Relaxed structures: Mn2SeTe

In Mn2SeTe, every Mn atom was replaced by Ca or Cu. Each began in the structure of Mn2SeTe, and the atoms and the lattice relaxed within its symmetry.

Ca2SeTe (P-6m2), relaxed in PBEsol:
{"group": "P-6m2", "cell": {"a": 4.228, "c": 7.364}, "sites": [["Ca", "2h", "1/3", "2/3", 0.2373], ["Se", "1a", 0, 0, 0], ["Te", "1f", "2/3", "1/3", 0.5]]}

Cu2SeTe (P-6m2), relaxed in PBEsol:
{"group": "P-6m2", "cell": {"a": 3.996, "c": 5.223}, "sites": [["Cu", "2h", "1/3", "2/3", 0.2415], ["Se", "1a", 0, 0, 0], ["Te", "1f", "2/3", "1/3", 0.5]]}

Ca2SeTe (P-6m2), held on the lattice of Mn2SeTe, relaxed in PBEsol:
{"group": "P-6m2", "cell": {"a": 3.811, "c": 6.236}, "sites": [["Ca", "2h", "1/3", "2/3", 0.2334], ["Se", "1a", 0, 0, 0], ["Te", "1f", "2/3", "1/3", 0.5]]}
